Zr2NbIn (P4/mmm)

The starting structure is a calculated one from the Alexandria database (agm001149898).

How was it computed?
We optimised the atoms and lattice with plane-wave r2SCAN in our DFT code, keeping the symmetry. We then ran the hybrid HSE06 (our DFT code) and the hybrid HSE12s+SOC (our DFT code) on the result. For comparison we relaxed it with PBEsol (our DFT code).

Computing times, on virtual CPUs of a shared AMD EPYC server
Method | k-points | One run
r2SCAN (our DFT code) | 10×10×5 | 22 s on 1 CPU
r2SCAN (VASP) | 10×10×5 | not given
PBEsol (our DFT code) | 10×10×5 | 15 s on 1 CPU
rMS-RPBEl (VASP) | 10×10×5 | not given
r2SCAN+D3(BJ) (our DFT code) | 10×10×5 | 14 s on 1 CPU
HSE06 (our DFT code) | 10×10×5 | 38 s on 4 CPUs
HSE12s+SOC (our DFT code) | 10×10×5 | 1.9 min on 12 CPUs
PBEsol+DMFT (w2dynamics) | 10×10×6 | not given
One run is the wall time to compute the 4-atom cell from scratch, at fixed geometry with those k-points, plus any analysis of its bands, orbitals and charges, which differs between methods. DMFT's k-points and times are for primitive cells, which can have fewer atoms, and one run covers its bands and all the iterations of its loop.

HSE06 tends to make a metal's bands too wide and its moments too large, so a GGA is often nearer to measurement. HSE12s+SOC tends to make a metal's bands too wide and its moments too large, so a GGA is often nearer to measurement. HSE12s is a refit of the screened hybrid HSE06, with more exact exchange of half the range. The density of states is a broadened average over interpolated bands, and can be 20% or more from the value at the Fermi level itself.

Where are the atoms?
data_Zr2NbIn
_symmetry_space_group_name_H-M 'P4/mmm'
_symmetry_Int_Tables_number 123
_cell_length_a 3.552
_cell_length_b 3.552
_cell_length_c 6.762
_cell_angle_alpha 90
_cell_angle_beta 90
_cell_angle_gamma 90
loop_
_atom_site_label
_atom_site_fract_x
_atom_site_fract_y
_atom_site_fract_z
Zr1 0 0 0.2333
Nb1 0.5 0.5 0
In1 0.5 0.5 0.5

What does the calculation predict?
Property | Method and value
Formation energy (eV/atom) | r2SCAN gives −0.226, PBEsol gives −0.204
Volume per atom (Å³) | r2SCAN gives 21.33, PBEsol gives 20.57
Bulk modulus (GPa) | PBEsol gives 115
Density of states at E_F (states/eV per atom) | r2SCAN gives 0.96, HSE06 gives 0.77, PBEsol gives 0.99, HSE12s+SOC gives 0.83
Shear modulus (GPa) | PBEsol gives 46
Debye temperature from elasticity (K) | PBEsol gives 293
Highest phonon at Γ (cm⁻¹) | PBEsol gives 199

It has no band gap in r2SCAN, and the states at the Fermi level are mainly Zr d and Nb d. It has none in HSE06 or HSE12s+SOC either. The machine-learned potential PET-OMAD-S disagrees on the shear modulus, giving 27 GPa. Dynamical mean-field theory (PBEsol+DMFT in w2dynamics; U = 3 eV and J = 0.48 eV on Nb d) describes the paramagnet at 600 K. Such results depend on U and J. The paramagnet is a Fermi liquid. It has a mass enhancement of 1.1 and no large unscreened d moment.

What is known of its stability?
At 0 K, PBEsol finds no imaginary vibration at the zone centre.